Relaxed structures: MnCu4ZnInGa

In MnCu4ZnInGa, every In atom was replaced by Al or Sn. Each began in the structure of MnCu4ZnInGa, and the atoms and the lattice relaxed within its symmetry.

MnCu4ZnInGa (P4/mmm), spin-polarized, relaxed in PBEsol:
{"group": "P4/mmm", "cell": {"a": 3.988, "c": 6.734}, "sites": [["Cu", "4i", 0, 0.5, 0.2368], ["Ga", "1c", 0.5, 0.5, 0], ["In", "1b", 0, 0, 0.5], ["Mn", "1a", 0, 0, 0], ["Zn", "1d", 0.5, 0.5, 0.5]]}

MnCu4ZnAlGa (P4/mmm), held on the lattice of MnCu4ZnInGa, spin-polarized, relaxed in PBEsol:
{"group": "P4/mmm", "cell": {"a": 3.988, "c": 6.734}, "sites": [["Al", "1b", 0, 0, 0.5], ["Cu", "4i", 0, 0.5, 0.2532], ["Ga", "1c", 0.5, 0.5, 0], ["Mn", "1a", 0, 0, 0], ["Zn", "1d", 0.5, 0.5, 0.5]]}
